GaAl4As4Sb (R3m)

The starting structure is that of AlAs (F-43m), with 1/5 of the Al replaced by Ga and 1/5 of the As replaced by Sb in one ordered arrangement.

We optimised the atoms and lattice with plane-wave PBEsol, keeping the symmetry. We then ran the hybrid B3LYP on the result. For comparison we relaxed it with the machine-learned potential PET-MAD-S 1.6 and r2SCAN+D3(BJ)-ATM.

Computing times, on virtual CPUs of a shared Intel Xeon (Granite Rapids) server
Method | k-points | One run
PBEsol | 7×7×7 | 71 s on 2 CPUs
r2SCAN+D3(BJ)-ATM | 7×7×7 | 96 s on 1 CPU
B3LYP | 4×4×4 | 5.2 min on 2 CPUs
PET-MAD-S 1.6 | n/a | under 1 s on 1 CPU
One run is the wall time to compute the 10-atom cell from scratch, at fixed geometry with those k-points, plus any analysis of its bands, orbitals and charges, which differs between methods.

Method | Band gap (eV) | Formation energy (eV/atom) | Volume per atom (Å³) | Bulk modulus (GPa)
PBEsol | 0.43 | −0.346 | 23.94 | n/a
B3LYP | 1.70 | n/a | n/a | n/a
PET-MAD-S 1.6 | n/a | −0.514 | 24.05 | 64
r2SCAN+D3(BJ)-ATM | 0.76 | −0.498 | 23.76 | n/a

In PBEsol the gap is indirect; the valence edge is mainly Sb p and Ga p; the conduction edge is mainly Al p and As s.

At 0 K, PET-MAD-S 1.6 finds no imaginary vibration in a supercell of 40 atoms.

The crystal is trigonal (R3m). Its primitive cell in fractional coordinates:
a, b, c = 4.076, 4.076, 16.806 Å; α, β, γ = 96.96°, 90°, 120°
Al 0.0017 0.0034 0.0051
Al 0.4001 0.8002 0.2003
Al 0.7986 0.5972 0.3957
Al 0.6033 0.2065 0.8098
Ga 0.1965 0.3929 0.5894
As 0.3508 0.7016 0.0524
As 0.7492 0.4984 0.2477
As 0.1475 0.295 0.4424
As 0.9524 0.9047 0.8571
Sb 0.5501 0.1001 0.6502

Ga has 1 As at 2.45 and 3 Sb at 2.56 Å.